Relaxed structures: AgSbTe2

One point defect at a time was put into AgSbTe2: Te-on-Ag antisite; Ag-on-Sb antisite; Ag interstitial. The perfect cell has 28 atoms. Its lattice was held, and the atoms relaxed.

A neutral Te-on-Ag antisite in AgSbTe2 (R-3m), 28-atom cell, relaxed in PBEsol (VASP):
{"group": "R-3", "cell": {"a": 11.322, "c": 20.39}, "sites": [["Ag", "18f", 0.0454, 0.2361, 0.1654], ["Sb", "3a", 0, 0, 0], ["Sb", "18f", 0.0518, 0.2383, 0.6657], ["Te", "3b", 0, 0, 0.5], ["Te", "6c", 0, 0, 0.2465], ["Te", "18f", 0.0498, 0.2382, 0.911], ["Te", "18f", 0.0586, 0.2577, 0.4216]]}

A neutral Ag-on-Sb antisite in AgSbTe2 (R-3m), 28-atom cell, relaxed in PBEsol (VASP):
{"group": "R-3", "cell": {"a": 11.322, "c": 20.39}, "sites": [["Ag", "3a", 0, 0, 0], ["Ag", "3b", 0, 0, 0.5], ["Ag", "18f", 0.041, 0.2398, 0.1696], ["Sb", "18f", 0.0528, 0.2424, 0.6676], ["Te", "6c", 0, 0, 0.2413], ["Te", "18f", 0.0418, 0.2302, 0.9132], ["Te", "18f", 0.0457, 0.2362, 0.4221]]}

A neutral Ag interstitial in AgSbTe2 (R-3m), 28-atom cell, relaxed in PBEsol (VASP):
{"group": "R3", "cell": {"a": 11.322, "c": 20.39}, "sites": [["Ag", "3a", 0, 0, 0.7757], ["Ag", "3a", 0, 0, 0.9107], ["Ag", "9b", 0.0435, 0.2357, 0.4546], ["Ag", "9b", 0.1465, 0.719, 0.7826], ["Sb", "3a", 0, 0, 0.2869], ["Sb", "9b", 0.0568, 0.2642, 0.954], ["Sb", "9b", 0.1413, 0.711, 0.2868], ["Te", "3a", 0, 0, 0.0495], ["Te", "3a", 0, 0, 0.532], ["Te", "9b", 0.0442, 0.2382, 0.7094], ["Te", "9b", 0.0559, 0.2392, 0.1971], ["Te", "9b", 0.1287, 0.7143, 0.5254], ["Te", "9b", 0.146, 0.7129, 0.0431]]}
